Relaxed structures: Ge3Bi2S6

In Ge3Bi2S6, one S atom in 18 (site 3 of 6) was replaced by Cl or As. All runs used one cell of 33 atoms, in which the atoms and the lattice relaxed.

Ge3Bi2S6 (Cm), relaxed in r2SCAN+rVV10:
{"group": "Cm", "cell": {"a": 6.6, "b": 3.811, "c": 20.223, "beta": 96.24}, "sites": [["Bi", "2a", 0.0006, 0, 0.0015], ["Bi", "2a", 0.269, 0, 0.8069], ["Ge", "2a", 0.0389, 0.5, 0.6163], ["Ge", "2a", 0.23, 0.5, 0.1902], ["Ge", "2a", 0.4538, 0, 0.3616], ["S", "2a", 0.0833, 0, 0.2502], ["S", "2a", 0.1352, 0.5, 0.9055], ["S", "2a", 0.1863, 0, 0.5585], ["S", "2a", 0.3065, 0.5, 0.4199], ["S", "2a", 0.3607, 0, 0.082], ["S", "2a", 0.4093, 0.5, 0.728]]}

Ge3Bi2S6 (Cm), relaxed in rVV10:
{"group": "Cm", "cell": {"a": 6.76, "b": 3.903, "c": 20.332, "beta": 96.36}, "sites": [["Bi", "2a", 0.2314, 0.5, 0.1941], ["Bi", "2a", 0.4998, 0.5, 0.9994], ["Ge", "2a", 0.0449, 0.5, 0.6345], ["Ge", "2a", 0.2696, 0, 0.8086], ["Ge", "2a", 0.4621, 0, 0.3866], ["S", "2a", 0.0909, 0, 0.2728], ["S", "2a", 0.1397, 0.5, 0.9192], ["S", "2a", 0.192, 0, 0.5759], ["S", "2a", 0.3148, 0.5, 0.4447], ["S", "2a", 0.3651, 0, 0.0954], ["S", "2a", 0.4161, 0.5, 0.7483]]}

Cl substituting for S (site 3 of 6) in Ge3Bi2S6 (Cm), 1 in 18, relaxed in r2SCAN+rVV10:
33
Lattice="5.6538 3.2668 -0.0032 0 6.5337 -0.0063 0 -2.1975 20.9178" pbc="T T T"
Bi 0.114 0.059 0.207
Bi 1.885 3.135 0.193
Bi 3.655 6.592 0.201
S 3.818 2.2 2.181
S 1.885 5.373 2.161
S 5.605 5.466 2.177
Bi 1.885 1.082 4.003
Bi 3.771 4.348 4.178
Bi 5.652 7.615 4.175
S 0.021 0.005 5.738
S 1.885 3.231 5.731
S 3.748 6.539 5.731
Ge 3.772 2.17 8.029
Ge 1.885 5.433 8.028
Ge 5.651 5.437 8.025
S 1.885 1.08 9.211
S 0 4.348 9.218
S 3.769 4.348 9.218
S 1.885 3.237 12.03
S 5.636 3.267 12.029
S 3.787 6.533 12.026
Ge 0 2.169 13.221
Ge 3.769 2.169 13.221
Ge 1.885 5.435 13.23
S 1.885 1.003 15.479
S 0.067 4.385 15.472
S 3.702 4.385 15.472
Ge 0.013 -0.017 16.742
Ge 1.885 3.275 16.738
Ge 3.757 6.517 16.736
Cl 1.885 5.44 18.612
S 0.002 2.157 19.597
S 3.768 2.157 19.597

Cl substituting for S (site 3 of 6) in Ge3Bi2S6 (Cm), 1 in 18, relaxed in rVV10:
33
Lattice="5.7936 3.346 -0.0014 0 6.6921 -0.0027 0 -2.2392 20.8268" pbc="T T T"
Bi 0.103 0.057 0.156
Bi 1.931 3.226 0.15
Bi 3.76 6.749 0.154
S 3.906 2.253 2.147
S 1.931 5.519 2.138
S 5.75 5.599 2.145
Bi 1.931 1.112 4.016
Bi 0 4.458 4.152
Bi 3.863 4.458 4.152
S 0.014 0.005 5.73
S 1.931 3.326 5.728
S 3.849 6.697 5.727
Ge 3.864 2.227 8.052
Ge 1.931 5.571 8.052
Ge 5.792 5.573 8.051
S 1.931 1.11 9.246
S 0.001 4.458 9.25
S 3.862 4.458 9.25
S 1.931 3.323 11.927
S 5.776 3.352 11.927
S 3.88 6.698 11.925
Ge 0 2.227 13.132
Ge 3.863 2.227 13.132
Ge 1.931 5.573 13.134
S 1.931 1.056 15.439
S 0.048 4.486 15.436
S 3.814 4.486 15.436
Ge 0.004 -0.006 16.707
Ge 1.931 3.348 16.705
Ge 3.859 6.686 16.704
Cl 1.931 5.575 18.569
S 0.001 2.222 19.419
S 3.862 2.222 19.419

As substituting for S (site 3 of 6) in Ge3Bi2S6 (Cm), 1 in 18, relaxed in r2SCAN+rVV10:
33
Lattice="5.7555 3.3227 0.0002 0 6.6454 0.0004 0 -2.2141 19.8502" pbc="T T T"
S 0.034 2.195 1.941
S 3.803 2.195 1.941
S 1.919 5.578 1.941
Bi 1.919 1.108 3.781
Bi 0 4.43 3.829
Bi 3.837 4.43 3.829
S 1.919 3.339 5.399
S 5.742 3.315 5.399
S 3.851 6.638 5.399
Ge 0.002 2.215 7.63
Ge 3.835 2.215 7.63
Ge 1.919 5.54 7.632
S 1.919 1.107 8.793
S 0 4.431 8.788
S 3.837 4.431 8.788
S 1.919 3.309 11.535
S 5.744 3.33 11.535
S 3.849 6.653 11.535
Ge 0 2.215 12.691
Ge 3.837 2.216 12.691
Ge 1.919 5.538 12.697
S 1.919 1.058 14.878
S 0.043 4.456 14.879
S 3.794 4.456 14.879
Ge 0.056 -0.031 16.077
Ge 1.919 3.388 16.077
Ge 3.781 6.614 16.077
As 1.919 5.539 18.051
S 0 2.216 18.21
S 3.837 2.216 18.21
Bi 1.919 1.081 19.767
Bi 0.024 4.445 19.768
Bi 3.813 4.445 19.768

As substituting for S (site 3 of 6) in Ge3Bi2S6 (Cm), 1 in 18, relaxed in rVV10:
33
Lattice="5.8869 3.3987 0.0001 0 6.7974 0.0002 0 -2.2652 20.0782" pbc="T T T"
S 0.036 2.245 1.999
S 3.889 2.245 1.999
S 1.962 5.706 1.999
Bi 1.962 1.133 3.857
Bi 0 4.532 3.9
Bi 3.925 4.532 3.9
S 1.962 3.417 5.479
S 5.871 3.39 5.479
S 3.941 6.788 5.479
Ge 0.001 2.266 7.767
Ge 3.924 2.266 7.767
Ge 1.962 5.665 7.768
S 1.962 1.132 8.938
S 0.001 4.532 8.937
S 3.924 4.532 8.937
S 1.962 3.388 11.566
S 5.877 3.405 11.566
S 3.934 6.803 11.566
Ge 0 2.266 12.738
Ge 3.925 2.266 12.738
Ge 1.962 5.665 12.737
S 1.962 1.097 15.012
S 0.032 4.551 15.012
S 3.893 4.551 15.012
Ge 0.032 -0.018 16.221
Ge 1.962 3.436 16.222
Ge 3.893 6.78 16.222
As 1.962 5.665 18.315
S 0 2.266 18.475
S 3.925 2.266 18.475
Bi 1.962 1.1 20.039
Bi 0.029 4.549 20.039
Bi 3.896 4.549 20.039
